Relaxed structures: NbB2

Superlattices of NbB2 and VB2 were built with (11-20) interfaces. Each has n planes of Nb and then n of V, and n was varied. Each stands free: its atoms and lattice relaxed, so the two kinds of layer share one in-plane lattice. The two pure crystals are given unstrained, in the same structure.

NbVB4 (Pmmm), 1 + 1 superlattice, relaxed in PBEsol (our DFT code):
{"group": "Pmmm", "cell": {"a": 3.047, "b": 3.16, "c": 5.264}, "sites": [["B", "2r", 0, 0.5, 0.3265], ["B", "2t", 0.5, 0.5, 0.1614], ["Nb", "1d", 0.5, 0, 0.5], ["V", "1a", 0, 0, 0]]}

NbVB4 (Pmmm), 1 + 1 superlattice, relaxed in mBEEF (VASP):
{"group": "Pmmm", "cell": {"a": 3.036, "b": 3.19, "c": 5.25}, "sites": [["B", "2r", 0, 0.5, 0.3273], ["B", "2t", 0.5, 0.5, 0.1618], ["Nb", "1d", 0.5, 0, 0.5], ["V", "1a", 0, 0, 0]]}

NbVB4 (Pmmm), 1 + 1 superlattice, relaxed in MS2 (GPAW):
{"group": "Pmmm", "cell": {"a": 3.033, "b": 3.218, "c": 5.243}, "sites": [["B", "2r", 0, 0.5, 0.3271], ["B", "2t", 0.5, 0.5, 0.1617], ["Nb", "1d", 0.5, 0, 0.5], ["V", "1a", 0, 0, 0]]}

NbVB4 (Pmma), 2 + 2 superlattice, relaxed in PBEsol (our DFT code):
{"group": "Pmma", "cell": {"a": 5.273, "b": 3.16, "c": 6.083}, "sites": [["B", "4j", 0.0822, 0.5, 0.6204], ["B", "4j", 0.0855, 0.5, 0.1304], ["Nb", "2e", 0.25, 0, 0.873], ["V", "2e", 0.25, 0, 0.3775]]}

NbVB4 (Pmma), 2 + 2 superlattice, relaxed in MS2 (GPAW):
{"group": "Pmma", "cell": {"a": 5.251, "b": 3.217, "c": 6.058}, "sites": [["B", "4j", 0.0822, 0.5, 0.6208], ["B", "4j", 0.0853, 0.5, 0.1298], ["Nb", "2e", 0.25, 0, 0.8728], ["V", "2e", 0.25, 0, 0.3775]]}

VB2 (P6/mmm), relaxed in mBEEF (VASP):
{"group": "P6/mmm", "cell": {"a": 2.979, "c": 3.024}, "sites": [["B", "2d", "1/3", "2/3", 0.5], ["V", "1a", 0, 0, 0]]}

VB2 (P6/mmm), relaxed in MS2 (GPAW):
{"group": "P6/mmm", "cell": {"a": 2.979, "c": 3.041}, "sites": [["B", "2d", "1/3", "2/3", 0.5], ["V", "1a", 0, 0, 0]]}
